Relaxed structures: TaSe2H

In TaSe2H, a fraction x of the Ta atoms was replaced by Nb. Every composition used one cell of 12 atoms with 3 of these sites, and the atoms and the lattice relaxed.

TaSe2H (Cm), relaxed in HSE06+D3 (VASP):
{"group": "Cm", "cell": {"a": 5.885, "b": 3.398, "c": 7.032, "beta": 106.22}, "sites": [["H", "2a", 0.3332, 0, 0.9997], ["Se", "2a", 0.0808, 0.5, 0.7426], ["Se", "2a", 0.2526, 0.5, 0.2574], ["Ta", "2a", 0, 0, 0.0001]]}

TaSe2H (started in Cm), relaxed in rVV10 (our DFT code):
{"group": "R3m", "cell": {"a": 3.471, "c": 20.106}, "sites": [["H", "3a", 0, 0, 0.6668], ["Se", "3a", 0, 0, 0.2449], ["Se", "3a", 0, 0, 0.4218], ["Ta", "3a", 0, 0, 0.9999]]}

TaSe2H (started in Cm), relaxed in r2SCAN+D3(BJ) (our DFT code):
{"group": "R3m", "cell": {"a": 3.417, "c": 19.987}, "sites": [["H", "3a", 0, 0, 0.6668], ["Se", "3a", 0, 0, 0.2461], ["Se", "3a", 0, 0, 0.4206], ["Ta", "3a", 0, 0, 0.9999]]}

TaSe2H (started in Cm), relaxed in LDA (VASP):
{"group": "R3m", "cell": {"a": 3.382, "c": 19.521}, "sites": [["H", "3a", 0, 0, 0.667], ["Se", "3a", 0, 0, 0.244], ["Se", "3a", 0, 0, 0.4226], ["Ta", "3a", 0, 0, 0.9998]]}

TaSe2H (started in Cm), relaxed in optB88-vdW (CP2K):
{"group": "R3m", "cell": {"a": 3.446, "c": 20.314}, "sites": [["H", "3a", 0, 0, 0.3332], ["Se", "3a", 0, 0, 0.5797], ["Se", "3a", 0, 0, 0.7537], ["Ta", "3a", 0, 0, 0.0001]]}

Ta2NbSe6H3 (Cm), relaxed in rVV10 (our DFT code):
{"group": "Cm", "cell": {"a": 6.011, "b": 10.411, "c": 6.99, "beta": 106.66}, "sites": [["H", "2a", 0.3328, 0, 0.9995], ["H", "4b", 0.3333, 0.3335, 0.9995], ["Nb", "2a", 0.0001, 0, 0.0003], ["Se", "2a", 0.0773, 0.5, 0.734], ["Se", "2a", 0.2546, 0.5, 0.266], ["Se", "4b", 0.0784, 0.167, 0.7341], ["Se", "4b", 0.2557, 0.167, 0.266], ["Ta", "4b", 0.0001, 0.3333, 0.0003]]}

Ta2NbSe6H3 (Cm), relaxed in r2SCAN+D3(BJ) (our DFT code):
{"group": "Cm", "cell": {"a": 5.919, "b": 10.252, "c": 6.941, "beta": 106.53}, "sites": [["H", "2a", 0.3327, 0, 0.9995], ["H", "4b", 0.3334, 0.3336, 0.9995], ["Nb", "2a", 0.0001, 0, 0.0002], ["Se", "2a", 0.0782, 0.5, 0.7376], ["Se", "2a", 0.2533, 0.5, 0.2625], ["Se", "4b", 0.0796, 0.1671, 0.7376], ["Se", "4b", 0.2547, 0.1671, 0.2625], ["Ta", "4b", 0.0001, 0.3333, 0.0003]]}

Ta2NbSe6H3 (Cm), relaxed in LDA (VASP):
{"group": "Cm", "cell": {"a": 5.861, "b": 10.151, "c": 6.779, "beta": 106.73}, "sites": [["H", "2a", 0.1671, 0.5, 0.001], ["H", "4b", 0.167, 0.1666, 0.001], ["Nb", "2a", 0.4998, 0.5, 0.9995], ["Se", "2a", 0.245, 0, 0.7307], ["Se", "2a", 0.4242, 0, 0.269], ["Se", "4b", 0.243, 0.3327, 0.7308], ["Se", "4b", 0.4223, 0.3327, 0.269], ["Ta", "4b", 0.4998, 0.1667, 0.9994]]}

Ta2NbSe6H3 (Cm), relaxed in optB88-vdW (CP2K):
{"group": "Cm", "cell": {"a": 5.971, "b": 10.342, "c": 7.053, "beta": 106.39}, "sites": [["H", "2a", 0.1668, 0.5, 0.0003], ["H", "4b", 0.1668, 0.1667, 0.0003], ["Nb", "2a", 0.5, 0.5, 0.9998], ["Se", "2a", 0.2473, 0, 0.7382], ["Se", "2a", 0.4218, 0, 0.2618], ["Se", "4b", 0.2455, 0.3327, 0.7383], ["Se", "4b", 0.42, 0.3327, 0.2618], ["Ta", "4b", 0.4999, 0.1666, 0.9998]]}

TaNb2Se6H3 (Cm), relaxed in rVV10 (our DFT code):
{"group": "Cm", "cell": {"a": 6.01, "b": 10.41, "c": 6.984, "beta": 106.67}, "sites": [["H", "2a", 0.3333, 0, 0.9994], ["H", "4b", 0.333, 0.3332, 0.9994], ["Nb", "4b", 0.0001, 0.3333, 0.0003], ["Se", "2a", 0.0785, 0.5, 0.7335], ["Se", "2a", 0.2563, 0.5, 0.2666], ["Se", "4b", 0.0775, 0.1663, 0.7334], ["Se", "4b", 0.2552, 0.1663, 0.2666], ["Ta", "2a", 0.0001, 0, 0.0004]]}

TaNb2Se6H3 (Cm), relaxed in LDA (VASP):
{"group": "Cm", "cell": {"a": 5.865, "b": 10.158, "c": 6.765, "beta": 106.79}, "sites": [["H", "2a", 0.3329, 0, 0.9989], ["H", "4b", 0.333, 0.3334, 0.9989], ["Nb", "4b", 0.0002, 0.3333, 0.0006], ["Se", "2a", 0.0779, 0.5, 0.7299], ["Se", "2a", 0.2581, 0.5, 0.2704], ["Se", "4b", 0.076, 0.166, 0.7299], ["Se", "4b", 0.2561, 0.166, 0.2705], ["Ta", "2a", 0.0002, 0, 0.0006]]}

TaNb2Se6H3 (Cm), relaxed in optB88-vdW (CP2K):
{"group": "Cm", "cell": {"a": 5.972, "b": 10.345, "c": 7.048, "beta": 106.4}, "sites": [["H", "2a", 0.1669, 0.5, 0.0003], ["H", "4b", 0.1667, 0.1666, 0.0003], ["Nb", "4b", 0.4999, 0.1667, 0.9998], ["Se", "2a", 0.2447, 0, 0.7375], ["Se", "2a", 0.4196, 0, 0.2626], ["Se", "4b", 0.2465, 0.3339, 0.7375], ["Se", "4b", 0.4214, 0.3339, 0.2626], ["Ta", "2a", 0.4999, 0.5, 0.9998]]}

NbSe2H (R3m), relaxed in HSE06+D3 (VASP):
{"group": "R3m", "cell": {"a": 3.388, "c": 20.009}, "sites": [["H", "3a", 0, 0, 0.6668], ["Nb", "3a", 0, 0, 0.9999], ["Se", "3a", 0, 0, 0.2463], ["Se", "3a", 0, 0, 0.4204]]}

NbSe2H (R3m), relaxed in rVV10 (our DFT code):
{"group": "R3m", "cell": {"a": 3.47, "c": 20.056}, "sites": [["H", "3a", 0, 0, 0.3331], ["Nb", "3a", 0, 0, 0.0001], ["Se", "3a", 0, 0, 0.5776], ["Se", "3a", 0, 0, 0.7557]]}

NbSe2H (R3m), relaxed in LDA (VASP):
{"group": "R3m", "cell": {"a": 3.388, "c": 19.387}, "sites": [["H", "3a", 0, 0, 0.6671], ["Nb", "3a", 0, 0, 0.9998], ["Se", "3a", 0, 0, 0.2428], ["Se", "3a", 0, 0, 0.4238]]}

NbSe2H (started in R3m), relaxed in optB88-vdW (CP2K):
{"group": "Cm", "cell": {"a": 5.974, "b": 3.449, "c": 7.042, "beta": 106.4}, "sites": [["H", "2a", 0.1668, 0.5, 0.0004], ["Nb", "2a", 0.4999, 0.5, 0.9998], ["Se", "2a", 0.2457, 0, 0.7366], ["Se", "2a", 0.421, 0, 0.2634]]}
